Relaxed structures: SiO2

In SiO2, one Si atom in 12 (site 1 of 2) was replaced by Li, Mg or Pd. All runs used one cell of 36 atoms, in which the atoms and the lattice relaxed.

SiO2 (C2/m), relaxed in r2SCAN (VASP):
{"group": "C2/m", "cell": {"a": 11.799, "b": 8.932, "c": 4.839, "beta": 114.2}, "sites": [["O", "4i", 0.2053, 0, 0.7878], ["O", "4i", 0.2054, 0.5, 0.6229], ["O", "8j", 0.0862, 0.1476, 0.2817], ["O", "8j", 0.0863, 0.3524, 0.8909], ["Si", "4g", 0, 0.25, 0], ["Si", "4i", 0.1665, 0, 0.4264], ["Si", "4i", 0.1666, 0.5, 0.9067]]}

Li substituting for Si (site 1 of 2) in SiO2 (C2/m), 1 in 12, spin-polarized, relaxed in r2SCAN (VASP):
36
Lattice="-2.6496 5.2492 4.6582 2.6496 -5.2492 4.6582 10.1165 -0.2342 0" pbc="T T T"
O 1.206 -0.597 1.191
O 8.911 0.363 1.191
O 5.857 -1.152 1.482
O 4.26 0.918 1.482
Si 0 0 2.056
Si 5.058 -0.117 2.445
O 9.475 -1.436 2.922
O 0.641 1.202 2.922
O 4.057 -0.921 3.438
O 6.059 0.687 3.438
Si 9.126 -1.818 4.434
Si 0.99 1.584 4.434
Si 11.449 -3.786 4.668
O 7.59 -2.172 4.717
O 2.527 1.938 4.717
Si -1.333 3.552 4.668
Si 6.616 -3.49 4.787
O 5.106 -2.947 4.793
O 2.503 -2.461 4.821
Si 3.957 -1.806 4.801
Si 6.16 1.571 4.801
O 7.613 2.227 4.821
O 5.01 2.713 4.793
Si 3.501 3.256 4.787
O 10.033 -3.036 4.926
O 0.084 2.802 4.926
O 9.385 -0.392 5.298
O 0.732 0.158 5.298
O 4.077 -0.941 6.165
O 6.039 0.707 6.165
Li 0 0 7.041
Si 5.058 -0.117 7.148
O 1.245 -0.902 7.946
O 8.871 0.668 7.946
O 5.895 -1.111 8.114
O 4.222 0.877 8.114

Li substituting for Si (site 1 of 2) in SiO2 (C2/m), 1 in 12, spin-polarized, relaxed in PBEsol (VASP) (doubtful: it relaxed to a cell whose proportions differ from the given one's by over 8%):
36
Lattice="-2.6903 5.2983 4.6795 2.6903 -5.2983 4.6795 10.2704 -0.237 0" pbc="T T T"
O 1.212 -0.604 1.184
O 9.059 0.367 1.184
O 5.943 -1.155 1.492
O 4.327 0.918 1.492
Si 0 0 2.057
Si 5.135 -0.119 2.459
O 9.621 -1.445 2.925
O 0.65 1.208 2.925
O 4.131 -0.933 3.455
O 6.139 0.696 3.455
Si 9.319 -1.838 4.456
Si 0.952 1.601 4.456
Si 11.681 -3.812 4.677
Si -1.411 3.575 4.677
Si 6.764 -3.523 4.811
O 5.265 -2.93 4.816
O 2.632 -2.53 4.847
O 7.787 -2.236 4.752
Si 4.07 -1.826 4.824
Si 6.2 1.589 4.824
O 2.484 1.999 4.752
O 7.639 2.293 4.847
O 5.006 2.693 4.816
Si 3.506 3.286 4.811
O 10.285 -3.014 4.955
O -0.015 2.777 4.955
O 9.542 -0.398 5.323
O 0.728 0.161 5.323
O 4.15 -0.951 6.196
O 6.121 0.714 6.196
Li 0 0 7.093
Si 5.135 -0.119 7.182
O 1.252 -0.925 7.973
O 9.019 0.688 7.973
O 5.98 -1.117 8.151
O 4.29 0.88 8.151

Mg substituting for Si (site 1 of 2) in SiO2 (C2/m), 1 in 12, spin-polarized, relaxed in r2SCAN (VASP):
36
Lattice="-2.427 5.4571 4.5026 2.427 -5.4571 4.5026 9.7348 0.0128 0" pbc="T T T"
O 0.958 -0.93 1.283
O 8.777 0.942 1.283
O 5.778 -0.958 1.379
O 3.957 0.971 1.379
Si 0 0 2.182
Si 4.867 0.006 2.313
O 8.798 -0.962 3.073
O 0.937 0.975 3.073
O 3.939 -0.919 3.268
O 5.796 0.931 3.268
O 6.89 -2.455 4.189
O 2.844 2.468 4.189
Si 8.364 -1.82 4.373
Si 1.371 1.833 4.373
Si 5.986 -3.771 4.484
O 4.446 -3.275 4.484
O 5.289 3.288 4.484
Si 3.749 3.784 4.484
Si 10.932 -3.465 4.589
O 9.367 -3.068 4.644
Si 3.69 -1.837 4.575
Si 6.044 1.85 4.575
O 0.368 3.081 4.644
Si -1.197 3.478 4.589
O 2.106 -2.137 4.726
O 7.628 2.15 4.726
O 8.405 -0.826 5.628
O 1.329 0.839 5.628
O 4.2 -1.122 5.915
O 5.535 1.134 5.915
Mg 0 0 6.697
Si 4.867 0.006 6.833
O 0.903 -1.368 7.647
O 8.832 1.381 7.647
O 6.013 -0.625 7.776
O 3.722 0.638 7.776

Mg substituting for Si (site 1 of 2) in SiO2 (C2/m), 1 in 12, spin-polarized, relaxed in PBEsol (VASP) (doubtful: it relaxed to a cell whose proportions differ from the given one's by over 8%):
36
Lattice="-2.4584 5.4992 4.5544 2.4584 -5.4992 4.5544 9.8656 0.0151 0" pbc="T T T"
O 0.953 -0.954 1.326
O 8.912 0.969 1.326
O 5.848 -0.955 1.388
O 4.017 0.97 1.388
Si 0 0 2.221
Si 4.933 0.008 2.335
O 8.913 -0.958 3.107
O 0.952 0.973 3.107
O 4.009 -0.928 3.301
O 5.857 0.943 3.301
O 7.057 -2.512 4.229
O 2.808 2.528 4.229
Si 8.519 -1.835 4.421
Si 1.347 1.85 4.421
Si 6.111 -3.806 4.529
O 4.574 -3.276 4.532
O 5.291 3.291 4.532
Si 3.755 3.821 4.529
Si 11.135 -3.498 4.643
Si 3.783 -1.852 4.622
Si 6.082 1.867 4.622
Si -1.27 3.513 4.643
O 9.57 -3.053 4.685
O 0.295 3.068 4.685
O 2.197 -2.177 4.78
O 7.668 2.192 4.78
O 8.538 -0.843 5.68
O 1.327 0.858 5.68
O 4.264 -1.121 5.975
O 5.602 1.136 5.975
Mg 0 0 6.741
Si 4.933 0.008 6.906
O 0.893 -1.28 7.799
O 8.972 1.295 7.799
O 6.081 -0.626 7.86
O 3.784 0.641 7.86

Pd substituting for Si (site 1 of 2) in SiO2 (C2/m), 1 in 12, spin-polarized, relaxed in r2SCAN (VASP):
36
Lattice="-2.4948 5.5726 4.3072 2.4948 -5.5726 4.3072 9.9198 -0.0271 0" pbc="T T T"
O 0.928 -0.902 1.149
O 8.992 0.875 1.149
O 5.907 -0.996 1.322
O 4.013 0.969 1.322
Si 0 0 2.123
Si 4.96 -0.014 2.181
O 4.001 -0.962 3.059
O 9.009 -0.959 3.086
O 0.911 0.932 3.086
O 5.919 0.935 3.059
O 7.092 -2.481 4.096
O 2.828 2.454 4.096
Si 6.152 -3.793 4.285
Si 11.137 -3.639 4.283
O 4.619 -3.289 4.295
Si 3.753 -1.917 4.328
Si 8.582 -1.91 4.327
Si 1.338 1.883 4.327
Si 6.167 1.89 4.328
O 5.3 3.262 4.295
Si -1.217 3.612 4.283
Si 3.768 3.766 4.285
O 2.196 -2.327 4.37
O 7.723 2.3 4.37
O 9.612 -3.151 4.456
O 0.308 3.124 4.456
O 4.146 -1.093 5.64
O 5.774 1.066 5.64
O 8.492 -1.119 5.755
O 1.428 1.092 5.755
Pd 0 0 6.442
Si 4.96 -0.014 6.494
O 1.225 -1.33 7.082
O 8.695 1.303 7.082
O 6.051 -0.792 7.375
O 3.869 0.765 7.375

Pd substituting for Si (site 1 of 2) in SiO2 (C2/m), 1 in 12, spin-polarized, relaxed in PBEsol (VASP) (doubtful: it relaxed to a cell whose proportions differ from the given one's by over 8%):
36
Lattice="-2.5477 5.6405 4.3184 2.5477 -5.6405 4.3184 10.1568 -0.0155 0" pbc="T T T"
O 0.924 -0.916 1.175
O 9.233 0.901 1.175
O 6.041 -0.986 1.308
O 4.116 0.971 1.308
Si 0 0 2.152
Si 5.078 -0.008 2.167
O 4.111 -0.967 3.037
O 6.046 0.952 3.037
O 9.234 -0.941 3.124
O 0.923 0.925 3.124
O 7.402 -2.547 4.136
O 2.755 2.532 4.136
Si 6.385 -3.811 4.286
Si 11.477 -3.682 4.293
O 4.87 -3.245 4.298
O 2.374 -2.436 4.346
Si 3.909 -1.934 4.316
Si 6.248 1.918 4.316
O 7.783 2.42 4.346
O 5.287 3.229 4.298
Si -1.32 3.667 4.293
Si 3.772 3.795 4.286
Si 8.877 -1.925 4.372
Si 1.279 1.909 4.372
O 9.973 -3.118 4.481
O 0.184 3.102 4.481
O 4.207 -1.057 5.631
O 5.949 1.042 5.631
O 8.758 -1.151 5.818
O 1.399 1.135 5.818
Pd 0 0 6.478
Si 5.078 -0.008 6.484
O 1.257 -1.299 7.112
O 8.9 1.283 7.112
O 6.149 -0.84 7.359
O 4.008 0.825 7.359
